Relaxed structures: Ti2NbSn

Films of Ti2NbSn were cut with (001), (010) or (110) faces. Each has the bulk's composition, and bare surfaces. Indices refer to the conventional cell of the ordered crystal (Cmcm). The in-plane lattice was held at the bulk's, and all atoms relaxed.

The (010) surface of Ti2NbSn (Cmcm), 9.6 Å film, relaxed in r2SCAN (VASP):
16
Lattice="4.7439 0 0 0 6.2374 0 0 0 20.8301" pbc="T T F"
Sn 3.558 0 6.281
Nb 3.558 3.119 6.749
Ti 1.186 1.541 7.046
Ti 1.186 4.696 7.046
Ti 3.558 1.544 8.96
Ti 3.558 4.694 8.96
Nb 1.186 3.119 9.268
Sn 1.186 0 9.516
Sn 3.558 3.119 11.314
Nb 3.558 0 11.562
Ti 1.186 1.575 11.87
Ti 1.186 4.662 11.87
Ti 3.558 1.578 13.784
Ti 3.558 4.66 13.784
Nb 1.186 0 14.081
Sn 1.186 3.119 14.549

The (010) surface of Ti2NbSn (Cmcm), 9.6 Å film, relaxed in PBEsol (VASP):
16
Lattice="4.7056 0 0 0 6.1716 0 0 0 20.8301" pbc="T T F"
Sn 3.529 0 6.338
Nb 3.529 3.086 6.831
Ti 1.176 1.532 7.077
Ti 1.176 4.64 7.077
Ti 3.529 1.531 8.989
Ti 3.529 4.641 8.989
Nb 1.176 3.086 9.275
Sn 1.176 0 9.511
Sn 3.529 3.086 11.319
Nb 3.529 0 11.555
Ti 1.176 1.555 11.842
Ti 1.176 4.616 11.842
Ti 3.529 1.554 13.754
Ti 3.529 4.618 13.754
Nb 1.176 0 13.999
Sn 1.176 3.086 14.492

The (110) surface of Ti2NbSn (Cmcm), 10.4 Å film, relaxed in r2SCAN (VASP):
16
Lattice="4.7439 0 0 0 5.7784 0 0 0 21.8509" pbc="T T F"
Sn 1.186 0.405 6.441
Ti 1.186 3.31 6.532
Ti 3.558 1.673 7.469
Nb 3.558 4.38 7.64
Nb 1.186 2.259 8.982
Ti 1.186 5.015 9.053
Sn 3.558 0.565 10.088
Ti 3.558 3.38 10.203
Ti 1.186 0.954 11.648
Sn 1.186 3.768 11.763
Ti 3.558 5.096 12.798
Nb 3.558 2.074 12.869
Nb 1.186 5.731 14.211
Ti 1.186 2.66 14.382
Ti 3.558 1.023 15.319
Sn 3.558 3.928 15.41

The (110) surface of Ti2NbSn (Cmcm), 10.4 Å film, relaxed in PBEsol (VASP):
16
Lattice="4.7056 0 0 0 5.7139 0 0 0 21.8509" pbc="T T F"
Sn 1.176 0.4 6.484
Ti 1.176 3.27 6.584
Ti 3.529 1.645 7.507
Nb 3.529 4.319 7.677
Nb 1.176 2.235 8.997
Ti 1.176 4.957 9.067
Sn 3.529 0.555 10.1
Ti 3.529 3.34 10.211
Ti 1.176 0.945 11.64
Sn 1.176 3.73 11.751
Ti 3.529 5.041 12.784
Nb 3.529 2.05 12.854
Nb 1.176 5.68 14.174
Ti 1.176 2.64 14.344
Ti 3.529 1.015 15.267
Sn 3.529 3.885 15.367
